Crystal record: Mn5CoPt2 (I4/mmm)

This crystal was built from Fe3Pt (Pm-3m) by replacing Fe by Co, then replacing 83.3% of the Co by Mn in an ordered pattern.

How was it computed?
The geometry is from PBEsol (our DFT code, 420 eV cutoff) under symmetry constraints. Single-point runs followed with MGGAC (VASP). Values from the machine-learned potential SevenNet-l3i5 follow a separate relaxation.

Computing times, on virtual CPUs of a shared AMD EPYC server
Method | k-points | One run
PBEsol (our DFT code) | 9×9×9 | 1.8 min on 1 CPU
MGGAC (VASP) | 9×9×9 | not given
SevenNet-l3i5 | n/a | under 1 s on 1 CPU
PBEsol+DMFT (w2dynamics) | 10×10×10 | not given
One run is the wall time to compute the 8-atom cell from scratch, at fixed geometry with those k-points, plus any analysis of its bands, orbitals and charges, which differs between methods. DMFT's k-points and times are for primitive cells, which can have fewer atoms, and one run covers its bands and all the iterations of its loop.

The formation energy's elemental references include antiferromagnetic fcc Mn. MGGAC is a meta-GGA whose exchange comes from a model hole and depends on the kinetic energy density alone. Bulk Mn5CoPt2 was computed with parallel spins. At its relaxed geometry under PBEsol, the lower of two antiparallel starts ends within 15 meV per magnetic atom, so the true order is left open.

Where are the atoms?
The crystal is tetragonal (I4/mmm). Its primitive cell in extended XYZ format, in Å:
8
Lattice="3.6097 0 3.6551 0 3.6097 3.6551 0 -3.6097 3.6551" pbc="T T T"
Mn 0 1.805 1.828
Mn 0 -1.805 1.828
Mn 1.805 0 1.828
Mn 1.805 0 5.483
Mn 1.805 -1.805 3.655
Co 1.805 1.805 3.655
Pt 0 0 0
Pt 0 0 3.655

What is known of its stability?
At 0 K, PBEsol finds no imaginary vibration at the zone centre, though SevenNet-l3i5 finds it unstable, with imaginary vibration at the zone centre (down to 119i cm⁻¹). Its PBEsol energy of mixing from Co3Pt and Mn3Pt in the Pm-3m structure is −55 meV/atom.

What does the calculation predict?
Property | Method and value
Formation energy (eV/atom) | SevenNet-l3i5 gives −0.069
Spin moment per atom (μB) | MGGAC gives 2.58
Volume per atom (Å³) | SevenNet-l3i5 gives 12.47
Bulk modulus (GPa) | SevenNet-l3i5 gives 168

r2SCAN in our DFT code has no result, as it relaxes the crystal to another structure. The hybrid HSE06 in our DFT code has no result, as it relaxes the crystal to another structure. Dynamical mean-field theory (PBEsol+DMFT in w2dynamics; U = 7.3 eV and J = 0.88 eV on Co d; U = 6 eV and J = 0.76 eV on Mn d) describes the paramagnet at 600 K. Such results depend on U and J. The paramagnet is a bad metal, in which d electrons of Mn scatter too strongly to form quasiparticles, so it has no mass enhancement. It has unscreened d moments of up to 2.5 μB.